Relaxed structures: TiIr2Ga

One point defect at a time was put into TiIr2Ga: Ga-on-Ti antisite; Ti-on-Ir antisite. The perfect cell has 32 atoms. Its lattice was held, and the atoms relaxed.

A neutral Ga-on-Ti antisite in TiIr2Ga (P4/mmm), 32-atom cell, relaxed in r2SCAN:
{"group": "I4/mmm", "cell": {"a": 8.161, "c": 13.804}, "sites": [["Ga", "2a", 0, 0, 0], ["Ga", "8f", 0.25, 0.25, 0.25], ["Ga", "8h", 0.2489, 0.2489, 0], ["Ir", "16n", 0, 0.2484, 0.3761], ["Ir", "16n", 0, 0.2516, 0.1255], ["Ti", "2b", 0, 0, 0.5], ["Ti", "4c", 0, 0.5, 0], ["Ti", "4d", 0, 0.5, 0.25], ["Ti", "4e", 0, 0, 0.2492]]}

A neutral Ga-on-Ti antisite in TiIr2Ga (P4/mmm), 32-atom cell, relaxed in PBEsol:
{"group": "I4/mmm", "cell": {"a": 8.113, "c": 13.79}, "sites": [["Ga", "2a", 0, 0, 0], ["Ga", "8f", 0.25, 0.25, 0.25], ["Ga", "8h", 0.2495, 0.2495, 0], ["Ir", "16n", 0, 0.2484, 0.3758], ["Ir", "16n", 0, 0.2515, 0.1253], ["Ti", "2b", 0, 0, 0.5], ["Ti", "4c", 0, 0.5, 0], ["Ti", "4d", 0, 0.5, 0.25], ["Ti", "4e", 0, 0, 0.249]]}

A neutral Ga-on-Ti antisite in TiIr2Ga (P4/mmm), 32-atom cell, relaxed in r2SCAN+SOC:
{"group": "I4/mmm", "cell": {"a": 8.152, "c": 13.833}, "sites": [["Ga", "2a", 0, 0, 0], ["Ga", "8f", 0.25, 0.25, 0.25], ["Ga", "8h", 0.2489, 0.2489, 0], ["Ir", "16n", 0, 0.2484, 0.3761], ["Ir", "16n", 0, 0.2514, 0.1255], ["Ti", "2b", 0, 0, 0.5], ["Ti", "4c", 0, 0.5, 0], ["Ti", "4d", 0, 0.5, 0.25], ["Ti", "4e", 0, 0, 0.2494]]}

A neutral Ti-on-Ir antisite in TiIr2Ga (P4/mmm), 32-atom cell, relaxed in r2SCAN:
{"group": "Immm", "cell": {"a": 8.161, "b": 8.161, "c": 13.804}, "sites": [["Ga", "8m", 0.2472, 0.5, 0.3746], ["Ga", "8m", 0.2472, 0, 0.3735], ["Ir", "2a", 0, 0, 0], ["Ir", "2b", 0, 0.5, 0.5], ["Ir", "2c", 0, 0, 0.5], ["Ir", "4i", 0, 0, 0.2522], ["Ir", "4j", 0, 0.5, 0.245], ["Ir", "8k", 0.25, 0.25, 0.25], ["Ir", "8n", 0.2463, 0.2503, 0], ["Ti", "2d", 0, 0.5, 0], ["Ti", "8l", 0, 0.2459, 0.1261], ["Ti", "8l", 0, 0.2523, 0.3755]]}

A neutral Ti-on-Ir antisite in TiIr2Ga (P4/mmm), 32-atom cell, relaxed in PBEsol:
{"group": "Immm", "cell": {"a": 8.113, "b": 8.113, "c": 13.79}, "sites": [["Ga", "8m", 0.2471, 0.5, 0.3744], ["Ga", "8m", 0.2474, 0, 0.3739], ["Ir", "2a", 0, 0, 0], ["Ir", "2b", 0, 0.5, 0.5], ["Ir", "2c", 0, 0, 0.5], ["Ir", "4i", 0, 0, 0.2518], ["Ir", "4j", 0, 0.5, 0.245], ["Ir", "8k", 0.25, 0.25, 0.25], ["Ir", "8n", 0.2465, 0.25, 0], ["Ti", "2d", 0, 0.5, 0], ["Ti", "8l", 0, 0.2463, 0.1257], ["Ti", "8l", 0, 0.2524, 0.3753]]}

A neutral Ti-on-Ir antisite in TiIr2Ga (P4/mmm), 32-atom cell, relaxed in r2SCAN+SOC:
{"group": "Immm", "cell": {"a": 8.152, "b": 8.152, "c": 13.833}, "sites": [["Ga", "8m", 0.247, 0.5, 0.3744], ["Ga", "8m", 0.2472, 0, 0.3736], ["Ir", "2a", 0, 0, 0], ["Ir", "2b", 0, 0.5, 0.5], ["Ir", "2c", 0, 0, 0.5], ["Ir", "4i", 0, 0, 0.2522], ["Ir", "4j", 0, 0.5, 0.2446], ["Ir", "8k", 0.25, 0.25, 0.25], ["Ir", "8n", 0.2465, 0.2501, 0], ["Ti", "2d", 0, 0.5, 0], ["Ti", "8l", 0, 0.2458, 0.126], ["Ti", "8l", 0, 0.2526, 0.3754]]}
